Tetragonal SrCuSb from first principles

SrCuSb was built from SrCuBi (P4/nmm) by replacing Bi by Sb.

VASP relaxed the cell in PBEsol, with PBE PAW potentials (Cu, Sr_sv, Sb), a 500 eV cutoff, Gaussian smearing of 0.1 eV. A copy was also relaxed with the machine-learned potential SevenNet-0, r2SCAN (VASP) and MS-B86bl (VASP).

Computing times, on virtual CPUs of a shared Intel Xeon server
Method | k-points | One run
PBEsol (VASP) | 8×8×6 | 2.7 min on 1 CPU
r2SCAN (VASP) | 8×8×6 | 3.2 min on 4 CPUs
MS-B86bl (VASP) | 8×8×6 | 4.5 min on 6 CPUs
HSE06 (VASP) | 5×5×3 | 4 min on 16 CPUs
SevenNet-0 | n/a | under 1 s on 1 CPU
One run is the wall time to compute the 6-atom cell from scratch, at fixed geometry with those k-points, plus any analysis of its bands, orbitals and charges, which differs between methods.

MS-B86bl is a meta-GGA “made simple”, meant for molecules on metals. The density of states is a broadened average over interpolated bands, and can be 20% or more from the value at the Fermi level itself.

The crystal is tetragonal (P4/nmm). Its primitive cell in POSCAR format:
SrCuSb
1.0
4.5725 0 0
0 4.5725 0
0 0 7.0998
Cu Sr Sb
2 2 2
Direct
0 0 0
0.5 0.5 0
0.5 0 0.3052
0 0.5 0.6948
0.5 0 0.7925
0 0.5 0.2075

Property | PBEsol | SevenNet-0 | r2SCAN | MS-B86bl
Formation energy (eV/atom) | −0.641 | −0.624 | −0.736 | −0.627
Volume per atom (Å³) | 24.74 | 25.80 | 25.67 | 25.90
Bulk modulus (GPa) | 51 | n/a | n/a | n/a
Density of states at E_F (states/eV per atom) | 0.17 | n/a | 0.10 | 0.13
Shear modulus (GPa) | 29 | n/a | n/a | n/a
Debye temperature from elasticity (K) | 246 | n/a | n/a | n/a
Highest phonon at Γ (cm⁻¹) | 156 | 138 | 143 | n/a

It has no band gap in PBEsol.

A sample of this composition has been made, with a cell that fits P63/mmc (quoted by Bioud et al., 2025).

At 0 K, PBEsol finds no imaginary vibration at the zone centre, though r2SCAN finds it unstable, with imaginary vibration at the zone centre (down to 34i cm⁻¹).